Relaxed structures: IrPd2Ni5Si8

The amount of Li in IrPd2Ni5Si8 was varied, by putting it in place of one Ni atom (site 2 of 5) in cells of 32 and 16 atoms. In each cell the atoms and the lattice relaxed.

Li substituting for Ni (site 2 of 5) in IrPd2Ni5Si8 (Pm), 10% Li, relaxed in PBE:
32
Lattice="-5.3231 -3.4012 -0.0123 5.3231 -3.4012 0.0123 0.0263 3.4012 11.8063" pbc="T T T"
Si -1.732 -3.413 0.418
Si 3.591 -3.389 0.43
Ir 0.043 -5.102 1.193
Ir -0.066 -1.701 1.165
Ni 2.624 -1.701 1.787
Li -2.738 -1.701 1.925
Si 0.979 -3.342 2.531
Si 0.979 -0.059 2.531
Si -1.056 -5.102 3.385
Si -1 -1.701 3.477
Ni -2.619 -3.417 4.112
Ni 2.704 -3.385 4.124
Pd 0.043 -3.433 4.851
Pd 0.043 0.031 4.851
Si -3.507 -1.701 5.485
Si 1.79 -1.701 5.53
Si -1.724 -3.413 6.462
Si -1.724 0.011 6.462
Ni -0.013 -1.701 7.063
Ni -0.002 1.701 7.06
Ni -2.697 -1.701 7.691
Ni 2.615 -1.701 7.746
Si 1.018 -3.401 8.294
Si 1.018 0 8.294
Si -1.026 -1.701 9.202
Si -0.988 1.701 9.196
Ni -2.612 0.015 9.887
Ni 2.711 -0.015 9.899
Pd 0.058 -3.38 10.596
Pd 0.058 -0.021 10.596
Si 1.798 1.701 11.297
Si 1.851 -1.701 11.358

Li substituting for Ni (site 2 of 5) in IrPd2Ni5Si8 (Pm), 20% Li, relaxed in PBE:
16
Lattice="0 -3.3686 0 -5.3526 0 -0.0061 -0.0124 0 -11.9526" pbc="T T T"
Si -1.73 0 -11.598
Ir -0.015 -1.684 -10.746
Li -2.765 -1.684 -10.065
Si -4.445 0 -9.338
Si -1.051 -1.684 -8.461
Ni -2.661 0 -7.767
Pd -5.331 0 -7.019
Si -3.56 -1.684 -6.356
Si -1.755 0 -5.414
Ni -0.024 -1.684 -4.797
Ni -2.733 -1.684 -4.15
Si -4.345 0 -3.561
Si -1.034 -1.684 -2.659
Ni -2.643 0 -1.988
Pd -5.297 0 -1.247
Si -3.533 -1.684 -0.504
